Computed properties of RuNiP (P-62m)

RuNiP was modelled from RhNiP (P-62m) by replacing Rh by Ru.

Our DFT code relaxed the cell in PBEsol, with our DFT code's soft PAW datasets, plane waves to 420 eV, Gaussian smearing of 0.1 eV. That geometry also served for the hybrid HSE06 (our DFT code). A copy was also relaxed with the machine-learned potential MACE-MPA-0 and r2SCAN (our DFT code).

Computing times, on virtual CPUs of a shared AMD EPYC server
Method | k-points | One run
PBEsol (our DFT code) | 6×6×9 | 27 s on 1 CPU
OFR2 (VASP) | 6×6×9 | not given
r2SCAN (our DFT code) | 6×6×9 | 35 s on 1 CPU
HSE06 (our DFT code) | 6×6×9 | 2.4 min on 6 CPUs
MACE-MPA-0 | n/a | under 1 s on 1 CPU
PBEsol+DMFT (w2dynamics) | 14×10×10 | not given
One run is the wall time to compute the 9-atom cell from scratch, at fixed geometry with those k-points, plus any analysis of its bands, orbitals and charges, which differs between methods. DMFT's k-points and times are for primitive cells, which can have fewer atoms, and one run covers its bands and all the iterations of its loop.

The properties listed below are for a state with no moment on Ni. The formation energy's elemental references include orthorhombic P. HSE06 tends to make a metal's bands too wide and its moments too large, so a GGA is often nearer to measurement. The density of states is a broadened average over interpolated bands, and can be 20% or more from the value at the Fermi level itself.

Property | PBEsol | HSE06 | MACE-MPA-0 | r2SCAN
Formation energy (eV/atom) | −0.560 | n/a | −0.504 | −0.504
Volume per atom (Å³) | 11.50 | n/a | 11.79 | 11.63
Bulk modulus (GPa) | 267 | n/a | 234 | n/a
Density of states at E_F (states/eV per atom) | 0.75 | 0.56 | n/a | 0.74
Shear modulus (GPa) | 63 | n/a | 76 | n/a
Debye temperature from elasticity (K) | 392 | n/a | 429 | n/a
Highest phonon at Γ (cm⁻¹) | 425 | n/a | 388 | 418

It has no band gap in PBEsol, and the states at the Fermi level are mainly Ru d. It has none in HSE06 either. Dynamical mean-field theory (PBEsol+DMFT in w2dynamics; U = 8.5 eV and J = 0.93 eV on Ni d; U = 4.7 eV and J = 0.62 eV on Ru d; a static U of 2 eV on P p) describes the paramagnet at 600 K. Such results depend on U and J, and some true Mott insulators stay metals. The paramagnet is a Fermi liquid. It has a mass enhancement of 1.2 and no large unscreened d moment.

At 0 K, PBEsol finds an imaginary vibration in a supercell of 144 atoms, which may only come from too few k-points.

data_RuNiP
_symmetry_space_group_name_H-M 'P-62m'
_symmetry_Int_Tables_number 189
_cell_length_a 5.728
_cell_length_b 5.728
_cell_length_c 3.643
_cell_angle_alpha 90
_cell_angle_beta 90
_cell_angle_gamma 120
loop_
_atom_site_label
_atom_site_fract_x
_atom_site_fract_y
_atom_site_fract_z
P1 0 0 0.5
P2 0.3333 0.6667 0
Ni1 0 0.2537 0
Ru1 0 0.5942 0.5